Relaxed structures: BaPbH6

Hydrostatic pressure was applied to BaPbH6. The atoms and the lattice relaxed at each pressure.

BaPbH6 (R-3m), at 4 GPa, relaxed in PBEsol (Quantum ESPRESSO):
{"group": "R-3m", "cell": {"a": 6.96, "c": 6.784}, "sites": [["Ba", "3b", 0, 0, 0.5], ["H", "18h", 0.0866, 0.5433, 0.8494], ["Pb", "3a", 0, 0, 0]]}

BaPbH6 (R-3m), at 8 GPa, relaxed in PBEsol (Quantum ESPRESSO):
{"group": "R-3m", "cell": {"a": 6.779, "c": 6.671}, "sites": [["Ba", "3b", 0, 0, 0.5], ["H", "18h", 0.0842, 0.5421, 0.8534], ["Pb", "3a", 0, 0, 0]]}

BaPbH6 (R-3m), at 12 GPa, relaxed in PBEsol (Quantum ESPRESSO):
{"group": "R-3m", "cell": {"a": 6.639, "c": 6.584}, "sites": [["Ba", "3b", 0, 0, 0.5], ["H", "18h", 0.0827, 0.5413, 0.8567], ["Pb", "3a", 0, 0, 0]]}

BaPbH6 (R-3m), at 16 GPa, relaxed in PBEsol (Quantum ESPRESSO):
{"group": "R-3m", "cell": {"a": 6.522, "c": 6.513}, "sites": [["Ba", "3b", 0, 0, 0.5], ["H", "18h", 0.0816, 0.5408, 0.8596], ["Pb", "3a", 0, 0, 0]]}
